NbMoSi (P-62m)

NbMoSi was modelled from NbReSi (P-62m) by replacing Re by Mo.

How was it computed?
The geometry is from PBE (VASP, 500 eV cutoff) under symmetry constraints. Values from the machine-learned potential PET-OMat-S follow a separate relaxation.

Computing times, on virtual CPUs of a shared server
Method | k-points | One run
PBE (VASP) | 6×6×10 | 1.8 min on 2 CPUs
PET-OMat-S | n/a | under 1 s on 1 CPU
One run is the wall time to compute the 9-atom cell from scratch, at fixed geometry with those k-points, plus any analysis of its bands, orbitals and charges, which differs between methods.

The density of states is a broadened average over interpolated bands, and can be 20% or more from the value at the Fermi level itself.

Where are the atoms?
The crystal is hexagonal, P-62m (No. 189), with a = 6.946 Å, c = 3.343 Å. Its sites are Si 2c (1/3, 2/3, 0), 1b (0, 0, 1/2); Nb 3g (0, 0.5972, 1/2); Mo 3f (0, 0.2588, 0).

What is known of its stability?
At 0 K, PET-OMat-S finds a vibration that is very soft or unstable.

What does the calculation predict?
Property | PBE | PET-OMat-S
Formation energy (eV/atom) | −0.556 | −0.535
Volume per atom (Å³) | 15.52 | 15.59
Bulk modulus (GPa) | n/a | 208
Density of states at E_F (states/eV per atom) | 0.41 | n/a

It has no band gap in PBE, and the states at the Fermi level are mainly Mo d and Nb d.